Relaxed structures: LiMgN

The outermost plane of Li on both faces of a (101) film of LiMgN was replaced by K, Cu or Ag. The film has 24 atoms in its cell. They relaxed, at the in-plane lattice that an earlier step gave it.

A (101) film of LiMgN, about 12 Å thick, relaxed in PBEsol (Quantum ESPRESSO):
24
Lattice="6.1628 0 0 0 3.4876 0 0 0 23.0637" pbc="T T F"
Mg 0.948 0 6.529
Li 4.502 1.744 6.496
N 2.065 1.744 7.137
N 5.216 0 7.294
Mg 3.169 0 7.804
Li 0.156 1.744 8.07
Mg 5.203 0 9.403
Li 2.248 1.744 9.39
N 3.197 0 10.075
N 0.129 1.744 10.122
Mg 1.179 0 10.795
Li 4.254 1.744 10.84
Li 0.178 1.744 12.223
Mg 3.254 0 12.268
N 4.304 1.744 12.941
N 1.236 0 12.989
Mg 5.392 0 13.66
Li 2.184 1.744 13.673
Li 4.276 1.744 14.994
Mg 1.264 0 15.26
N 5.379 0 15.77
N 2.367 1.744 15.926
Mg 3.484 0 16.535
Li 6.093 1.744 16.568

A (101) film of LiMgN, about 12 Å thick, with K for the outermost Li, relaxed in PBEsol (Quantum ESPRESSO):
24
Lattice="6.1628 0 0 0 3.4876 0 0 0 23.0931" pbc="T T F"
K 4.287 1.744 5.524
Mg 0.97 0 6.671
N 2.051 1.744 7.139
N 5.24 0 7.344
Mg 3.252 0 7.842
Li 6.074 1.744 7.991
Li 2.149 1.744 9.335
Mg 5.23 0 9.46
N 3.19 0 10.079
N 0.129 1.744 10.146
Mg 1.19 0 10.816
Li 4.213 1.744 10.831
Mg 3.243 0 12.278
Li 0.22 1.744 12.262
N 4.304 1.744 12.947
N 1.243 0 13.015
Mg 5.366 0 13.633
Li 2.284 1.744 13.758
Li 4.521 1.744 15.102
Mg 1.181 0 15.251
N 5.356 0 15.749
N 2.381 1.744 15.954
Mg 3.462 0 16.422
K 0.145 1.744 17.569

A (101) film of LiMgN, about 12 Å thick, with Cu for the outermost Li, relaxed in PBEsol (Quantum ESPRESSO):
24
Lattice="6.1628 0 0 0 3.4876 0 0 0 23.0931" pbc="T T F"
Mg 0.848 0 6.33
Cu 4.872 1.744 6.726
N 1.969 1.744 7.015
N 5.166 0 7.228
Mg 3.083 0 7.528
Li 0.466 1.744 8.219
Mg 5.131 0 9.367
Li 2.486 1.744 9.438
N 3.211 0 10.129
N 0.1 1.744 10.113
Mg 1.183 0 10.758
Li 4.301 1.744 10.913
Li 0.132 1.744 12.18
Mg 3.25 0 12.335
N 1.221 0 12.964
N 4.333 1.744 12.98
Mg 5.465 0 13.726
Li 1.947 1.744 13.655
Li 3.967 1.744 14.874
Mg 1.349 0 15.565
N 5.429 0 15.865
N 2.464 1.744 16.078
Cu 5.724 1.744 16.367
Mg 3.584 0 16.763

A (101) film of LiMgN, about 12 Å thick, with Ag for the outermost Li, relaxed in PBEsol (Quantum ESPRESSO):
24
Lattice="6.1628 0 0 0 3.4876 0 0 0 23.0931" pbc="T T F"
Ag 4.513 1.744 6.164
Mg 0.968 0 6.465
N 2.04 1.744 7.142
N 5.303 0 7.386
Mg 3.192 0 7.779
Li 0.148 1.744 8.048
Li 2.248 1.744 9.373
Mg 5.2 0 9.457
N 3.197 0 10.09
N 0.129 1.744 10.136
Mg 1.193 0 10.796
Li 4.233 1.744 10.863
Li 0.2 1.744 12.23
Mg 3.24 0 12.297
N 1.235 0 13.003
N 4.303 1.744 12.957
Mg 5.396 0 13.636
Li 2.184 1.744 13.72
Li 4.285 1.744 15.045
Mg 1.24 0 15.314
N 5.293 0 15.707
N 2.393 1.744 15.951
Mg 3.464 0 16.628
Ag 6.082 1.744 16.929
